Monoclinic Sc5SiS5 from first principles

Sc5SiS5 was modelled from Sc5SiSe5 (C2/m) by replacing Se by S.

How was it computed?
Structure relaxed by r2SCAN in the program VASP. Relaxed separately: PBEsol (VASP) and the machine-learned potential MACE-MPA-0.

Computing times, on virtual CPUs of a shared AMD EPYC server
Method | k-points | One run
r2SCAN (VASP) | 7×7×5 | not given
r2SCAN (GPAW) | 7×7×5 | 35 min on 8 CPUs
PBEsol (VASP) | 7×7×5 | not given
OFR2 (VASP) | 7×7×5 | not given
MACE-MPA-0 | n/a | under 1 s on 1 CPU
One run is the wall time to compute the 11-atom cell from scratch, at fixed geometry with those k-points, plus any analysis of its bands, orbitals and charges, which differs between methods.

The formation energy's elemental references include the S8 molecule. The density of states is a broadened average over interpolated bands, and can be 20% or more from the value at the Fermi level itself.

Where are the atoms?
Monoclinic, C2/m (No. 12), with a = 11.777 Å, b = 5.255 Å, c = 7.434 Å, β = 108.4°
Si 2b (0, 1/2, 0)
Sc 2a (0, 0, 0), 4i (0.3351, 0, 0.663), 4i (0.3390, 0, 0.175)
S 2d (0, 1/2, 1/2), 4i (0.1705, 0, 0.333), 4i (0.8281, 0, 0.160)

What does the calculation predict?
Property | Method and value
Formation energy (eV/atom) | r2SCAN gives −1.957, PBEsol gives −1.786, MACE-MPA-0 gives −1.695
Volume per atom (Å³) | r2SCAN gives 19.84, PBEsol gives 19.03, MACE-MPA-0 gives 19.71
Bulk modulus (GPa) | MACE-MPA-0 gives 72
Density of states within 0.4 eV of E_F (states/eV per atom) | r2SCAN gives 0.21, PBEsol gives 0.21

It has no band gap in r2SCAN, and the states at the Fermi level are mainly Sc d.

What is known of its stability?
At 0 K, MACE-MPA-0 finds no imaginary vibration in a supercell of 44 atoms.